Hf2Ta3Sb4 (Cm)

This crystal was modelled from V5Sb4 (I4/m) by replacing V by Hf, then replacing 60% of the Hf by Ta in an ordered pattern.

We optimised the atoms and lattice with plane-wave r2SCAN in VASP, keeping the symmetry. We then ran the hybrid HSE06 (VASP) on the result. For comparison we relaxed it with PBEsol (VASP) and the machine-learned potential PET-MAD-S 1.6.

Computing times, on virtual CPUs of a shared Intel Xeon server
Method | k-points | One run
r2SCAN (VASP) | 9×9×9 | not given
r2SCAN (GPAW) | 9×9×9 | 41 min on 8 CPUs
PBEsol (VASP) | 9×9×9 | not given
MS1 (VASP) | 9×9×9 | not given
HSE06 (VASP) | 8×8×8 | not given
PET-MAD-S 1.6 | n/a | under 1 s on 1 CPU
One run is the wall time to compute the 9-atom cell from scratch, at fixed geometry with those k-points, plus any analysis of its bands, orbitals and charges, which differs between methods. HSE06 (VASP) takes its exact exchange from every second k-point along each axis.

HSE06 tends to make a metal's bands too wide and its moments too large, so a GGA is often nearer to measurement. The density of states is a broadened average over interpolated bands, and can be 20% or more from the value at the Fermi level itself.

The crystal is monoclinic (Cm). Its primitive cell in extended XYZ format, in Å:
9
Lattice="0 0 -3.6198 5.2251 -5.3958 -1.8099 -5.1146 -5.285 1.8099" pbc="T T T"
Hf 5.201 -5.377 -1.81
Hf -3.048 -6.69 0
Ta -1.411 -1.977 -1.81
Ta 1.543 -8.672 -1.81
Ta 3.192 -4.046 -3.62
Sb -2.047 -4.716 -1.81
Sb 2.131 -5.924 -1.81
Sb 0.521 -3.042 -3.62
Sb -0.415 -7.675 0

Formation energy (eV/atom): r2SCAN gives −0.264, PBEsol gives −0.265, PET-MAD-S 1.6 gives −0.281
Volume per atom (Å³): r2SCAN gives 22.21, PBEsol gives 21.51, PET-MAD-S 1.6 gives 22.03
Bulk modulus (GPa): PET-MAD-S 1.6 gives 106
Density of states within 0.4 eV of E_F (states/eV per atom): r2SCAN gives 0.56, HSE06 gives 0.45, PBEsol gives 0.58

It has no band gap in r2SCAN, and the states at the Fermi level are mainly Ta d and Hf d. It has none in HSE06 either.

At 0 K, PET-MAD-S 1.6 finds no imaginary vibration in a supercell of 18 atoms. Its r2SCAN energy of mixing from Hf5Sb4 and Ta5Sb4 in the I4/m structure is +49 meV/atom.